Relaxed structures: Sc4AsS3

Films of Sc4AsS3 with (100) faces were cut to different thicknesses. Each has the bulk's composition, and bare surfaces. The in-plane lattice was held at the bulk's, and all atoms relaxed.

Sc4AsS3 (I4/mmm), relaxed in r2SCAN+D3(BJ)-ATM:
{"group": "I4/mmm", "cell": {"a": 5.261, "c": 10.511}, "sites": [["As", "2a", 0, 0, 0], ["S", "2b", 0, 0, 0.5], ["S", "4d", 0, 0.5, 0.25], ["Sc", "4c", 0, 0.5, 0], ["Sc", "4e", 0, 0, 0.2511]]}

The (100) surface of Sc4AsS3 (I4/mmm), 5.2 Å film, relaxed in r2SCAN:
16
Lattice="10.5551 0 0 0 5.2841 0 0 0 15.6108" pbc="T T F"
As 5.278 2.642 6.117
S 2.593 0 6.354
S 7.962 0 6.354
S 0 2.642 6.375
Sc 5.278 0 6.641
Sc 2.638 2.642 6.691
Sc 7.917 2.642 6.691
Sc 0 0 6.78
Sc 5.278 2.642 8.831
Sc 2.64 0 8.919
Sc 7.915 0 8.919
Sc 0 2.642 8.97
S 5.278 0 9.236
S 2.684 2.642 9.257
S 7.871 2.642 9.257
As 0 0 9.493

The (100) surface of Sc4AsS3 (I4/mmm), 5.2 Å film, relaxed in PBEsol:
16
Lattice="10.4293 0 0 0 5.2217 0 0 0 15.6108" pbc="T T F"
As 5.215 2.611 6.128
S 2.569 0 6.359
S 7.86 0 6.359
S 0 2.611 6.378
Sc 5.215 0 6.66
Sc 2.597 2.611 6.706
Sc 7.832 2.611 6.706
Sc 0 0 6.783
Sc 5.215 2.611 8.828
Sc 2.617 0 8.905
Sc 7.812 0 8.905
Sc 0 2.611 8.951
S 5.215 0 9.232
S 2.646 2.611 9.252
S 7.784 2.611 9.252
As 0 0 9.483

The (100) surface of Sc4AsS3 (I4/mmm), 5.2 Å film, relaxed in r2SCAN+D3(BJ)-ATM:
16
Lattice="10.5114 0 0 0 5.2609 0 0 0 15.6108" pbc="T T F"
As 5.256 2.63 6.116
S 2.584 0 6.354
S 7.928 0 6.354
S 0 2.63 6.374
Sc 5.256 0 6.643
Sc 2.625 2.63 6.693
Sc 7.886 2.63 6.693
Sc 0 0 6.782
Sc 5.256 2.63 8.829
Sc 2.631 0 8.918
Sc 7.881 0 8.918
Sc 0 2.63 8.968
S 5.256 0 9.236
S 2.672 2.63 9.257
S 7.839 2.63 9.257
As 0 0 9.495

The (100) surface of Sc4AsS3 (I4/mmm), 7.8 Å film, relaxed in r2SCAN:
24
Lattice="10.5551 0 0 0 5.2841 0 0 0 18.2216" pbc="T T F"
As 5.278 2.642 6.22
S 0 2.642 6.34
S 2.61 0 6.392
S 7.946 0 6.392
Sc 0 0 6.594
Sc 5.278 0 6.638
Sc 2.647 2.642 6.655
Sc 7.908 2.642 6.655
As 0 0 9.111
Sc 2.687 0 9.111
S 5.278 0 9.111
Sc 7.868 0 9.111
Sc 0 2.642 9.111
S 2.649 2.642 9.111
Sc 5.278 2.642 9.111
S 7.906 2.642 9.111
Sc 0 0 11.628
Sc 5.278 0 11.584
Sc 2.647 2.642 11.566
Sc 7.908 2.642 11.566
S 2.61 0 11.83
S 7.946 0 11.83
S 0 2.642 11.881
As 5.278 2.642 12.002

The (100) surface of Sc4AsS3 (I4/mmm), 7.8 Å film, relaxed in PBEsol:
24
Lattice="10.4293 0 0 0 5.2217 0 0 0 18.2216" pbc="T T F"
As 5.215 2.611 6.247
S 2.584 0 6.418
S 7.845 0 6.418
S 0 2.611 6.373
Sc 0 0 6.612
Sc 5.215 0 6.666
Sc 2.601 2.611 6.683
Sc 7.828 2.611 6.683
As 0 0 9.111
Sc 2.662 0 9.111
S 5.215 0 9.111
Sc 7.767 0 9.111
Sc 0 2.611 9.111
S 2.615 2.611 9.111
Sc 5.215 2.611 9.111
S 7.814 2.611 9.111
Sc 2.601 2.611 11.539
Sc 7.828 2.611 11.539
Sc 0 0 11.609
Sc 5.215 0 11.555
S 2.584 0 11.803
S 7.845 0 11.803
S 0 2.611 11.849
As 5.215 2.611 11.975

The (100) surface of Sc4AsS3 (I4/mmm), 7.8 Å film, relaxed in r2SCAN+D3(BJ)-ATM:
24
Lattice="10.5114 0 0 0 5.2609 0 0 0 18.2216" pbc="T T F"
As 5.256 2.63 6.224
S 0 2.63 6.345
S 2.599 0 6.397
S 7.912 0 6.397
Sc 0 0 6.599
Sc 5.256 0 6.644
Sc 2.634 2.63 6.662
Sc 7.877 2.63 6.662
As 0 0 9.111
Sc 2.676 0 9.111
S 5.256 0 9.111
Sc 7.835 0 9.111
Sc 0 2.63 9.111
S 2.638 2.63 9.111
Sc 5.256 2.63 9.111
S 7.873 2.63 9.111
Sc 0 0 11.623
Sc 5.256 0 11.577
Sc 2.634 2.63 11.56
Sc 7.877 2.63 11.56
S 2.599 0 11.824
S 7.912 0 11.824
S 0 2.63 11.876
As 5.256 2.63 11.998

The (100) surface of Sc4AsS3 (I4/mmm), 10.4 Å film, relaxed in r2SCAN:
32
Lattice="10.5551 0 0 0 5.2841 0 0 0 20.8323" pbc="T T F"
As 5.278 2.642 6.142
S 2.606 0 6.422
S 7.95 0 6.422
S 0 2.642 6.372
Sc 0 0 6.646
Sc 5.278 0 6.621
Sc 2.649 2.642 6.669
Sc 7.906 2.642 6.669
Sc 5.278 2.642 9.015
Sc 2.682 0 9.132
S 5.278 0 9.096
Sc 7.874 0 9.132
S 2.64 2.642 9.13
S 7.915 2.642 9.13
As 0 0 9.167
Sc 0 2.642 9.158
S 2.637 0 11.703
Sc 5.278 0 11.674
S 7.918 0 11.703
S 0 2.642 11.737
Sc 2.596 2.642 11.7
As 5.278 2.642 11.665
Sc 7.959 2.642 11.7
Sc 0 0 11.817
Sc 2.628 0 14.164
Sc 7.927 0 14.164
Sc 0 2.642 14.212
Sc 5.278 2.642 14.187
S 2.672 2.642 14.411
S 7.883 2.642 14.411
S 5.278 0 14.461
As 0 0 14.69

The (100) surface of Sc4AsS3 (I4/mmm), 10.4 Å film, relaxed in PBEsol:
32
Lattice="10.4293 0 0 0 5.2217 0 0 0 20.8323" pbc="T T F"
As 5.215 2.611 6.173
S 0 2.611 6.417
S 2.579 0 6.46
S 7.85 0 6.46
Sc 0 0 6.679
Sc 5.215 0 6.668
Sc 2.605 2.611 6.715
Sc 7.825 2.611 6.715
Sc 5.215 2.611 9.024
Sc 2.663 0 9.137
S 5.215 0 9.117
Sc 7.766 0 9.137
As 0 0 9.186
Sc 0 2.611 9.169
S 2.608 2.611 9.154
S 7.821 2.611 9.154
As 5.215 2.611 11.646
S 2.607 0 11.679
Sc 5.215 0 11.663
S 7.823 0 11.679
S 0 2.611 11.715
Sc 2.552 2.611 11.695
Sc 7.878 2.611 11.695
Sc 0 0 11.808
Sc 2.61 0 14.117
Sc 7.819 0 14.117
Sc 0 2.611 14.165
Sc 5.215 2.611 14.153
S 5.215 0 14.415
S 2.635 2.611 14.373
S 7.794 2.611 14.373
As 0 0 14.659

The (100) surface of Sc4AsS3 (I4/mmm), 10.4 Å film, relaxed in r2SCAN+D3(BJ)-ATM:
32
Lattice="10.5114 0 0 0 5.2609 0 0 0 20.8323" pbc="T T F"
As 5.256 2.63 6.148
S 2.596 0 6.431
S 7.916 0 6.431
S 0 2.63 6.381
Sc 5.256 0 6.632
Sc 0 0 6.655
Sc 2.636 2.63 6.679
Sc 7.875 2.63 6.679
Sc 5.256 2.63 9.019
Sc 2.672 0 9.137
S 5.256 0 9.101
Sc 7.84 0 9.137
S 2.629 2.63 9.135
S 7.882 2.63 9.135
As 0 0 9.172
Sc 0 2.63 9.163
S 2.626 0 11.697
Sc 5.256 0 11.669
S 7.885 0 11.697
S 0 2.63 11.731
Sc 2.584 2.63 11.695
As 5.256 2.63 11.66
Sc 7.927 2.63 11.695
Sc 0 0 11.814
Sc 2.619 0 14.153
Sc 7.892 0 14.153
Sc 0 2.63 14.2
Sc 5.256 2.63 14.177
S 2.66 2.63 14.401
S 7.851 2.63 14.401
S 5.256 0 14.451
As 0 0 14.684

The (100) surface of Sc4AsS3 (I4/mmm), 13.1 Å film, relaxed in r2SCAN:
40
Lattice="10.5551 0 0 0 5.2841 0 0 0 23.4431" pbc="T T F"
As 5.278 2.642 6.151
S 2.609 0 6.339
S 7.946 0 6.339
S 0 2.642 6.305
Sc 0 0 6.561
Sc 5.278 0 6.598
Sc 2.646 2.642 6.629
Sc 7.909 2.642 6.629
Sc 2.67 0 9.002
Sc 7.885 0 9.002
Sc 0 2.642 9.032
Sc 5.278 2.642 8.985
As 0 0 9.102
S 5.278 0 9.112
S 2.646 2.642 9.131
S 7.91 2.642 9.131
Sc 0 0 11.722
S 2.634 0 11.722
Sc 5.278 0 11.722
S 7.921 0 11.722
S 0 2.642 11.722
Sc 2.63 2.642 11.722
As 5.278 2.642 11.722
Sc 7.925 2.642 11.722
As 0 0 14.341
S 5.278 0 14.331
S 2.646 2.642 14.312
S 7.91 2.642 14.312
Sc 2.67 0 14.441
Sc 7.885 0 14.441
Sc 0 2.642 14.411
Sc 5.278 2.642 14.458
Sc 5.278 0 16.845
Sc 2.646 2.642 16.814
Sc 7.909 2.642 16.814
Sc 0 0 16.882
S 2.609 0 17.104
S 7.946 0 17.104
S 0 2.642 17.138
As 5.278 2.642 17.292

The (100) surface of Sc4AsS3 (I4/mmm), 13.1 Å film, relaxed in PBEsol:
40
Lattice="10.4293 0 0 0 5.2217 0 0 0 23.4431" pbc="T T F"
As 5.215 2.611 6.203
S 2.584 0 6.397
S 7.845 0 6.397
S 0 2.611 6.365
Sc 0 0 6.607
Sc 5.215 0 6.662
Sc 2.602 2.611 6.69
Sc 7.828 2.611 6.69
Sc 2.65 0 9.038
Sc 7.78 0 9.038
Sc 5.215 2.611 9.017
As 0 0 9.129
S 5.215 0 9.148
Sc 0 2.611 9.069
S 2.614 2.611 9.166
S 7.816 2.611 9.166
Sc 0 0 11.722
S 2.603 0 11.722
Sc 5.215 0 11.722
S 7.826 0 11.722
S 0 2.611 11.722
Sc 2.583 2.611 11.722
As 5.215 2.611 11.722
Sc 7.847 2.611 11.722
As 0 0 14.314
S 5.215 0 14.295
S 2.614 2.611 14.277
S 7.816 2.611 14.277
Sc 2.65 0 14.405
Sc 7.78 0 14.405
Sc 0 2.611 14.374
Sc 5.215 2.611 14.426
Sc 0 0 16.836
Sc 5.215 0 16.781
Sc 2.602 2.611 16.753
Sc 7.828 2.611 16.753
S 2.584 0 17.046
S 7.845 0 17.046
S 0 2.611 17.078
As 5.215 2.611 17.24

The (100) surface of Sc4AsS3 (I4/mmm), 13.1 Å film, relaxed in r2SCAN+D3(BJ)-ATM:
40
Lattice="10.5114 0 0 0 5.2609 0 0 0 23.4431" pbc="T T F"
As 5.256 2.63 6.167
S 0 2.63 6.321
S 2.6 0 6.358
S 7.912 0 6.358
Sc 0 0 6.577
Sc 5.256 0 6.617
Sc 2.634 2.63 6.647
Sc 7.878 2.63 6.647
Sc 2.66 0 9.017
Sc 7.851 0 9.017
Sc 0 2.63 9.046
Sc 5.256 2.63 8.997
As 0 0 9.112
S 5.256 0 9.124
S 2.635 2.63 9.143
S 7.877 2.63 9.143
Sc 0 0 11.722
S 2.624 0 11.722
Sc 5.256 0 11.722
S 7.888 0 11.722
S 0 2.63 11.722
Sc 2.618 2.63 11.722
As 5.256 2.63 11.722
Sc 7.893 2.63 11.722
As 0 0 14.331
S 5.256 0 14.319
S 2.635 2.63 14.3
S 7.877 2.63 14.3
Sc 2.66 0 14.426
Sc 7.851 0 14.426
Sc 0 2.63 14.397
Sc 5.256 2.63 14.446
Sc 5.256 0 16.826
Sc 2.634 2.63 16.796
Sc 7.878 2.63 16.796
Sc 0 0 16.866
S 2.6 0 17.086
S 7.912 0 17.086
S 0 2.63 17.122
As 5.256 2.63 17.276
